Computed properties of Pb2CdS3 (P-3m1)

This crystal was derived from Pb2ZnS3 (P-3m1; itself made from PbS by substitution) by replacing Zn by Cd.

GPAW relaxed the cell in PBE, with GPAW's PBE PAW data sets, plane waves to 550 eV, Gaussian smearing of 0.02 eV. A copy was also relaxed with the machine-learned potential PET-MAD-S 1.6.

Computing times, on virtual CPUs of a shared server
Method | k-points | One run
PBE (GPAW) | 7×7×1 | 2 min on 2 CPUs
PET-MAD-S 1.6 | n/a | under 1 s on 1 CPU
One run is the wall time to compute the 12-atom cell from scratch, at fixed geometry with those k-points, plus any analysis of its bands, orbitals and charges, which differs between methods.

Spin-orbit coupling is left out of the properties listed below, though the crystal holds Pb. The formation energy's elemental references include the S8 molecule.

Band gap (eV): PBE gives 0.65
Formation energy (eV/atom): PBE gives −0.525, PET-MAD-S 1.6 gives −0.704
Volume per atom (Å³): PBE gives 24.73, PET-MAD-S 1.6 gives 24.40
Bulk modulus (GPa): PET-MAD-S 1.6 gives 62
Harmonic-mean hole mass (m_e): PBE gives 0.28

In PBE the valence edge is mainly S p and Pb s; the conduction edge is mainly Pb p and S s.

At 0 K, PET-MAD-S 1.6 finds no imaginary vibration in a supercell of 48 atoms.

The crystal is trigonal (P-3m1). Its primitive cell in extended XYZ format, in Å:
12
Lattice="4.1162 0 0 -2.0581 3.5647 0 0 0 20.2251" pbc="T T T"
S 2.058 1.188 6.546
S 0 2.376 2.966
S 0 0 0
S 2.058 1.188 17.259
S 0 2.376 13.679
S 0 0 10.113
Cd 2.058 1.188 1.504
Cd 0 2.376 18.721
Pb 0 2.376 8.328
Pb 0 0 4.76
Pb 0 0 15.465
Pb 2.058 1.188 11.897

Cd has 6 S at 2.79 to 2.81 Å; Pb has 6 S at 2.97 to 2.98 Å.